LaVBi3 (Pbcm)

The starting structure is that of LaCrSb3 (Pbcm), with Cr replaced by V, and Sb replaced by Bi.

VASP relaxed the atoms and the lattice in PBE, with PBE PAW potentials (V_pv, La, Bi), a 520 eV cutoff, Gaussian smearing of 0.1 eV and 2×4×4 k-points along the computed cell's own vectors. The spins are collinear and spin–orbit coupling is left out, so no moment has an orbital part. An atom's moment is the part within a sphere round it, so the atoms' moments needn't add up to the cell's. In a test, such moments on V to Ni lay typically 0.2 to 0.4 μB from measured ordered moments. In a test, a search of spin orders like the one below ended with antiparallel spins for three in four known antiferromagnets, and with parallel ones for seven in eight ferromagnets.

Computing times, on virtual CPUs of a shared server
Method | k-points | Work | Runs | Total CPU time
PBE (VASP) | 2×4×4 | 1 cell of 20 atoms, relaxed | 9 | 13 h
A total includes any relaxation, mostly from another method's geometry, and further runs for band edges, spin states, other properties or references, whose cells and meshes can differ.

The PBE formation energy is against the pure elements, each relaxed by the same method, and has no fitted corrections. In a test on known compounds, such values lay typically 0.05 eV per atom from measured enthalpies, and over 0.18 in one case of ten. It doesn't show whether the crystal is stable against other compounds.

The crystal is orthorhombic (Pbcm). Its 20-atom cell in JSON:
{"lattice_angstrom": [[13.6518, 0.0, 0.0], [0.0, 6.6031, 0.0], [0.0, 0.0, 6.3438]], "species": ["V", "V", "V", "V", "La", "La", "La", "La", "Bi", "Bi", "Bi", "Bi", "Bi", "Bi", "Bi", "Bi", "Bi", "Bi", "Bi", "Bi"], "fractional": [[0.0966, 0.75, 0.5], [0.9034, 0.25, 0.0], [0.9034, 0.25, 0.5], [0.0966, 0.75, 0.0], [0.6931, 0.5019, 0.25], [0.3069, 0.4981, 0.75], [0.6931, 0.9981, 0.75], [0.3069, 0.0019, 0.25], [0.9361, 0.6058, 0.25], [0.0639, 0.3942, 0.75], [0.9361, 0.8942, 0.75], [0.0639, 0.1058, 0.25], [0.7764, 0.0012, 0.25], [0.2236, 0.9988, 0.75], [0.7764, 0.4988, 0.75], [0.2236, 0.5012, 0.25], [0.4986, 0.75, 0.5], [0.5014, 0.25, 0.0], [0.5014, 0.25, 0.5], [0.4986, 0.75, 0.0]]}

Spin moments in μB, in the same order of atoms:
PBE: 1.73 1.73 −1.73 −1.73 0.00 0.00 0.00 0.00 0.00 0.00 0.00 0.00 0.00 0.00 0.00 0.00 0.00 0.00 0.00 0.00

Net spin moment of the 20-atom cell: PBE gives 0.00 μB
Formation energy: PBE gives −0.347 eV/atom
Volume: PBE gives 28.59 Å³ per atom

In PBE the state given has antiparallel spins that cancel, and no gap or one of under 0.1 eV. Its spins started with sizes of 2.5 μB on V. The crystal was first relaxed from a start with parallel spins, and two other patterns of signs were then tried at that geometry. The lower lay 25 meV per atom of V below the first state, so it was relaxed in its turn and is the one given. The first had parallel spins, with a net moment of 6.10 μB for this cell. An order that wasn't tried may lie lower. The relaxation kept the symmetry of the atoms and their starting spins. Any distortions of under 0.02 Å were then averaged out.